Relaxed structures: MgPdTe4

Biaxial strain was applied to MgPdTe4 in the (010) plane. Positive strain is tensile. The atoms and the rest of the lattice relaxed, so that the only stress is the imposed one.

MgPdTe4 (P21/c), relaxed in PBE (CP2K):
{"group": "P2_1/c", "cell": {"a": 6.906, "b": 7.005, "c": 7.071, "beta": 90.53}, "sites": [["Mg", "2a", 0, 0, 0], ["Pd", "2d", 0.5, 0, 0.5], ["Te", "4e", 0.1336, 0.6054, 0.89], ["Te", "4e", 0.4025, 0.1306, 0.8732]]}

MgPdTe4 (P21/c), -1% biaxial strain in the (010) plane, relaxed in PBEsol (VASP):
{"group": "P2_1/c", "cell": {"a": 6.651, "b": 6.896, "c": 6.831, "beta": 90.66}, "sites": [["Mg", "2a", 0, 0, 0], ["Pd", "2d", 0.5, 0, 0.5], ["Te", "4e", 0.1333, 0.6088, 0.888], ["Te", "4e", 0.3996, 0.1333, 0.8709]]}

MgPdTe4 (P21/c), -1% biaxial strain in the (010) plane, relaxed in PBE (CP2K):
{"group": "P2_1/c", "cell": {"a": 6.837, "b": 7.081, "c": 7.0, "beta": 90.52}, "sites": [["Mg", "2a", 0, 0, 0], ["Pd", "2d", 0.5, 0, 0.5], ["Te", "4e", 0.1328, 0.6067, 0.8895], ["Te", "4e", 0.4021, 0.1309, 0.873]]}

MgPdTe4 (P21/c), -0.5% biaxial strain in the (010) plane, relaxed in PBEsol (VASP):
{"group": "P2_1/c", "cell": {"a": 6.684, "b": 6.858, "c": 6.865, "beta": 90.66}, "sites": [["Mg", "2a", 0, 0, 0], ["Pd", "2d", 0.5, 0, 0.5], ["Te", "4e", 0.1338, 0.6079, 0.8881], ["Te", "4e", 0.3998, 0.1331, 0.871]]}

MgPdTe4 (P21/c), -0.5% biaxial strain in the (010) plane, relaxed in PBE (CP2K):
{"group": "P2_1/c", "cell": {"a": 6.871, "b": 7.04, "c": 7.035, "beta": 90.52}, "sites": [["Mg", "2a", 0, 0, 0], ["Pd", "2d", 0.5, 0, 0.5], ["Te", "4e", 0.1332, 0.606, 0.8898], ["Te", "4e", 0.4024, 0.1309, 0.8732]]}

MgPdTe4 (P21/c), +0.5% biaxial strain in the (010) plane, relaxed in PBEsol (VASP):
{"group": "P2_1/c", "cell": {"a": 6.752, "b": 6.789, "c": 6.934, "beta": 90.66}, "sites": [["Mg", "2a", 0, 0, 0], ["Pd", "2d", 0.5, 0, 0.5], ["Te", "4e", 0.1348, 0.6061, 0.8886], ["Te", "4e", 0.4003, 0.1324, 0.8714]]}

MgPdTe4 (P21/c), +0.5% biaxial strain in the (010) plane, relaxed in PBE (CP2K):
{"group": "P2_1/c", "cell": {"a": 6.94, "b": 6.969, "c": 7.106, "beta": 90.52}, "sites": [["Mg", "2a", 0, 0, 0], ["Pd", "2d", 0.5, 0, 0.5], ["Te", "4e", 0.134, 0.6047, 0.8903], ["Te", "4e", 0.4027, 0.1305, 0.8734]]}

MgPdTe4 (P21/c), +1% biaxial strain in the (010) plane, relaxed in PBEsol (VASP):
{"group": "P2_1/c", "cell": {"a": 6.785, "b": 6.758, "c": 6.969, "beta": 90.66}, "sites": [["Mg", "2a", 0, 0, 0], ["Pd", "2d", 0.5, 0, 0.5], ["Te", "4e", 0.1353, 0.6053, 0.8889], ["Te", "4e", 0.4006, 0.1321, 0.8717]]}

MgPdTe4 (P21/c), +1% biaxial strain in the (010) plane, relaxed in PBE (CP2K):
{"group": "P2_1/c", "cell": {"a": 6.975, "b": 6.936, "c": 7.141, "beta": 90.52}, "sites": [["Mg", "2a", 0, 0, 0], ["Pd", "2d", 0.5, 0, 0.5], ["Te", "4e", 0.1343, 0.6041, 0.8907], ["Te", "4e", 0.4029, 0.1303, 0.8735]]}

MgPdTe4 (P21/c), +1% biaxial strain in the (010) plane, other dimensions held, relaxed in PBEsol (VASP):
{"group": "P2_1/c", "cell": {"a": 6.785, "b": 6.823, "c": 6.969, "beta": 90.66}, "sites": [["Mg", "2a", 0, 0, 0], ["Pd", "2d", 0.5, 0, 0.5], ["Te", "4e", 0.1352, 0.605, 0.8894], ["Te", "4e", 0.402, 0.1323, 0.8722]]}

MgPdTe4 (P21/c), +1% biaxial strain in the (010) plane, other dimensions held, relaxed in PBE (CP2K):
{"group": "P2_1/c", "cell": {"a": 6.975, "b": 7.005, "c": 7.141, "beta": 90.52}, "sites": [["Mg", "2a", 0, 0, 0], ["Pd", "2d", 0.5, 0, 0.5], ["Te", "4e", 0.1343, 0.6038, 0.891], ["Te", "4e", 0.4039, 0.1305, 0.8739]]}
